Relaxed structures: Sr2InTaO6

In Sr2InTaO6, every Sr atom was replaced by Ca, Ba or Pb. Each began in the structure of Sr2InTaO6, and the atoms and the lattice relaxed within its symmetry.

Ca2InTaO6 (I4/m), unstable to distortion according to a learned potential, relaxed in PBEsol (VASP):
{"group": "I4/m", "cell": {"a": 5.587, "c": 8.11}, "sites": [["Ca", "4d", 0, 0.5, 0.25], ["In", "2a", 0, 0, 0], ["O", "4e", 0, 0, 0.2579], ["O", "8h", 0.163, 0.3153, 0.5], ["Ta", "2b", 0, 0, 0.5]]}

Pb2InTaO6 (I4/m), unstable to distortion according to a learned potential, relaxed in PBEsol (VASP):
{"group": "I4/m", "cell": {"a": 5.72, "c": 8.287}, "sites": [["In", "2a", 0, 0, 0], ["O", "4e", 0, 0, 0.26], ["O", "8h", 0.1851, 0.2942, 0.5], ["Pb", "4d", 0, 0.5, 0.25], ["Ta", "2b", 0, 0, 0.5]]}

Ca2InTaO6 (I4/m), held on the lattice of Sr2InTaO6, relaxed in r2SCAN (VASP):
{"group": "I4/m", "cell": {"a": 5.717, "c": 8.264}, "sites": [["Ca", "4d", 0, 0.5, 0.25], ["In", "2a", 0, 0, 0], ["O", "4e", 0, 0, 0.2591], ["O", "8h", 0.1678, 0.3083, 0.5], ["Ta", "2b", 0, 0, 0.5]]}

Ca2InTaO6 (I4/m), held on the lattice of Sr2InTaO6, relaxed in PBEsol (VASP):
{"group": "I4/m", "cell": {"a": 5.693, "c": 8.245}, "sites": [["Ca", "4d", 0, 0.5, 0.25], ["In", "2a", 0, 0, 0], ["O", "4e", 0, 0, 0.2591], ["O", "8h", 0.1653, 0.3107, 0.5], ["Ta", "2b", 0, 0, 0.5]]}
